Relaxed structures: SnGe2Si2

A uniaxial stress strained SnGe2Si2 along [100]. Positive strain is tensile. Indices refer to the conventional cell of the ordered crystal (Imm2). On the tetragonal axes of the simpler crystal in which Si and Ge aren't told apart, [100] is of the type <100>. The atoms and the rest of the lattice relaxed, so that the only stress is the imposed one.

SnGe2Si2 (Imm2), +1.5% uniaxial strain along [100], relaxed in r2SCAN (VASP):
{"group": "Imm2", "cell": {"a": 4.061, "b": 4.122, "c": 28.748}, "sites": [["Ge", "2a", 0, 0, 0.5955], ["Ge", "2a", 0, 0, 0.8005], ["Ge", "2b", 0, 0.5, 0.2517], ["Ge", "2b", 0, 0.5, 0.8486], ["Si", "2a", 0, 0, 0.0038], ["Si", "2b", 0, 0.5, 0.0483], ["Si", "2b", 0, 0.5, 0.4588], ["Si", "2b", 0, 0.5, 0.6417], ["Sn", "2a", 0, 0, 0.1962], ["Sn", "2a", 0, 0, 0.405]]}

SnGe2Si2 (Imm2), +1.5% uniaxial strain along [100], relaxed in PBEsol (VASP):
{"group": "Imm2", "cell": {"a": 4.052, "b": 4.117, "c": 28.652}, "sites": [["Ge", "2a", 0, 0, 0.5953], ["Ge", "2a", 0, 0, 0.8006], ["Ge", "2b", 0, 0.5, 0.2516], ["Ge", "2b", 0, 0.5, 0.8486], ["Si", "2a", 0, 0, 0.004], ["Si", "2b", 0, 0.5, 0.0481], ["Si", "2b", 0, 0.5, 0.4591], ["Si", "2b", 0, 0.5, 0.6414], ["Sn", "2a", 0, 0, 0.196], ["Sn", "2a", 0, 0, 0.4053]]}

SnGe2Si2 (Imm2), +3% uniaxial strain along [100], relaxed in r2SCAN (VASP):
{"group": "Imm2", "cell": {"a": 4.058, "b": 4.183, "c": 28.584}, "sites": [["Ge", "2a", 0, 0, 0.2514], ["Ge", "2a", 0, 0, 0.8484], ["Ge", "2b", 0, 0.5, 0.5956], ["Ge", "2b", 0, 0.5, 0.8007], ["Si", "2a", 0, 0, 0.0481], ["Si", "2a", 0, 0, 0.4587], ["Si", "2a", 0, 0, 0.6415], ["Si", "2b", 0, 0.5, 0.004], ["Sn", "2b", 0, 0.5, 0.1964], ["Sn", "2b", 0, 0.5, 0.4053]]}

SnGe2Si2 (Imm2), +3% uniaxial strain along [100], relaxed in PBEsol (VASP):
{"group": "Imm2", "cell": {"a": 4.047, "b": 4.178, "c": 28.477}, "sites": [["Ge", "2a", 0, 0, 0.2513], ["Ge", "2a", 0, 0, 0.8484], ["Ge", "2b", 0, 0.5, 0.5955], ["Ge", "2b", 0, 0.5, 0.8008], ["Si", "2a", 0, 0, 0.0478], ["Si", "2a", 0, 0, 0.4589], ["Si", "2a", 0, 0, 0.6411], ["Si", "2b", 0, 0.5, 0.0043], ["Sn", "2b", 0, 0.5, 0.1962], ["Sn", "2b", 0, 0.5, 0.4057]]}

SnGe2Si2 (Imm2), +4.5% uniaxial strain along [100], relaxed in r2SCAN (VASP):
{"group": "Imm2", "cell": {"a": 4.054, "b": 4.243, "c": 28.417}, "sites": [["Ge", "2a", 0, 0, 0.2511], ["Ge", "2a", 0, 0, 0.8482], ["Ge", "2b", 0, 0.5, 0.5957], ["Ge", "2b", 0, 0.5, 0.8009], ["Si", "2a", 0, 0, 0.0478], ["Si", "2a", 0, 0, 0.4585], ["Si", "2a", 0, 0, 0.6412], ["Si", "2b", 0, 0.5, 0.0042], ["Sn", "2b", 0, 0.5, 0.1965], ["Sn", "2b", 0, 0.5, 0.4057]]}

SnGe2Si2 (Imm2), +4.5% uniaxial strain along [100], relaxed in PBEsol (VASP):
{"group": "Imm2", "cell": {"a": 4.041, "b": 4.239, "c": 28.305}, "sites": [["Ge", "2a", 0, 0, 0.5956], ["Ge", "2a", 0, 0, 0.801], ["Ge", "2b", 0, 0.5, 0.2509], ["Ge", "2b", 0, 0.5, 0.8482], ["Si", "2a", 0, 0, 0.0046], ["Si", "2b", 0, 0.5, 0.0476], ["Si", "2b", 0, 0.5, 0.4588], ["Si", "2b", 0, 0.5, 0.6407], ["Sn", "2a", 0, 0, 0.1964], ["Sn", "2a", 0, 0, 0.4062]]}

SnGe2Si2 (Imm2), +4.5% uniaxial strain along [100], other dimensions held, relaxed in r2SCAN (VASP):
{"group": "Imm2", "cell": {"a": 4.064, "b": 4.243, "c": 28.906}, "sites": [["Ge", "2a", 0, 0, 0.5957], ["Ge", "2a", 0, 0, 0.8008], ["Ge", "2b", 0, 0.5, 0.2512], ["Ge", "2b", 0, 0.5, 0.8483], ["Si", "2a", 0, 0, 0.0041], ["Si", "2b", 0, 0.5, 0.048], ["Si", "2b", 0, 0.5, 0.4585], ["Si", "2b", 0, 0.5, 0.6414], ["Sn", "2a", 0, 0, 0.1965], ["Sn", "2a", 0, 0, 0.4055]]}

SnGe2Si2 (Imm2), +4.5% uniaxial strain along [100], other dimensions held, relaxed in PBEsol (VASP):
{"group": "Imm2", "cell": {"a": 4.058, "b": 4.239, "c": 28.819}, "sites": [["Ge", "2a", 0, 0, 0.251], ["Ge", "2a", 0, 0, 0.8483], ["Ge", "2b", 0, 0.5, 0.5956], ["Ge", "2b", 0, 0.5, 0.8009], ["Si", "2a", 0, 0, 0.0477], ["Si", "2a", 0, 0, 0.4587], ["Si", "2a", 0, 0, 0.641], ["Si", "2b", 0, 0.5, 0.0043], ["Sn", "2b", 0, 0.5, 0.1964], ["Sn", "2b", 0, 0.5, 0.4059]]}
